Crystal record: Zn4SSeTe2 (P4/mmm)

This crystal was derived from Cd4SSeTe2 (P4/mmm; itself made from CdS by substitution) by replacing Cd by Zn.

Structure relaxed by PBE in the program VASP. Relaxed separately: the machine-learned potential SevenNet-l3i5.

Computing times, on virtual CPUs of a shared server
Method | k-points | One run
PBE (VASP) | 9×9×3 | 97 s on 1 CPU
SevenNet-l3i5 | n/a | under 1 s on 1 CPU
One run is the wall time to compute the 8-atom cell from scratch, at fixed geometry with those k-points, plus any analysis of its bands, orbitals and charges, which differs between methods.

A machine-learned potential finds that this structure, once disturbed, distorts and gains at least 221 meV per atom. The density of states is a broadened average over interpolated bands, and can be 20% or more from the value at the Fermi level itself. The formation energy's elemental references include the S8 molecule.

Method | Formation energy (eV/atom) | Volume per atom (Å³) | Bulk modulus (GPa) | Density of states at E_F (states/eV per atom)
PBE | −0.237 | 21.27 | n/a | 0.32
SevenNet-l3i5 | −0.268 | 21.35 | 57 | n/a

It has no band gap in PBE.

At 0 K, SevenNet-l3i5 finds it unstable, with imaginary vibration at the zone centre (down to 117i cm⁻¹).

data_Zn4SSeTe2
_symmetry_space_group_name_H-M 'P4/mmm'
_symmetry_Int_Tables_number 123
_cell_length_a 3.898
_cell_length_b 3.898
_cell_length_c 11.198
_cell_angle_alpha 90
_cell_angle_beta 90
_cell_angle_gamma 90
loop_
_atom_site_label
_atom_site_fract_x
_atom_site_fract_y
_atom_site_fract_z
S1 0 0 0
Se1 0 0 0.5
Zn1 0 0 0.2271
Zn2 0.5 0.5 0
Zn3 0.5 0.5 0.5
Te1 0.5 0.5 0.2465